Computed properties of TaTi3C4 (P-43m)

TaTi3C4 was built from SiC (F-43m) by replacing 75% of the Si by Ti in an ordered pattern, then replacing Si by Ta.

LDA: plane-wave DFT (Quantum ESPRESSO), gave the structure
r2SCAN+SOC: meta-GGA DFT (our DFT code), relaxed for itself
PET-OMat-S: machine-learned potential, relaxed for itself

Computing times, on virtual CPUs of a shared Intel Xeon (Granite Rapids) server
Method | k-points | One run
LDA (Quantum ESPRESSO) | 8×8×8 | 2.1 min on 4 CPUs
r2SCAN+SOC (our DFT code) | 8×8×8 | not given
PET-OMat-S | n/a | under 1 s on 1 CPU
One run is the wall time to compute the 8-atom cell from scratch, at fixed geometry with those k-points, plus any analysis of its bands, orbitals and charges, which differs between methods.

The density of states is a broadened average over interpolated bands, and can be 20% or more from the value at the Fermi level itself. The formation energy's elemental references include diamond-cubic C.

data_TaTi3C4
_symmetry_space_group_name_H-M 'P-43m'
_symmetry_Int_Tables_number 215
_cell_length_a 4.677
_cell_length_b 4.677
_cell_length_c 4.677
_cell_angle_alpha 90
_cell_angle_beta 90
_cell_angle_gamma 90
loop_
_atom_site_label
_atom_site_fract_x
_atom_site_fract_y
_atom_site_fract_z
C1 0.2487 0.2487 0.2487
Ti1 0 0 0.5
Ta1 0.5 0.5 0.5

Method | Formation energy (eV/atom) | Volume per atom (Å³) | Bulk modulus (GPa) | Density of states at E_F (states/eV per atom)
LDA | −0.140 | 12.79 | n/a | 0.37
r2SCAN+SOC | −0.375 | 13.33 | n/a | 0.38
PET-OMat-S | −0.216 | 13.51 | 167 | n/a

It has no band gap in LDA.

At 0 K, PET-OMat-S finds no imaginary vibration in a supercell of 64 atoms.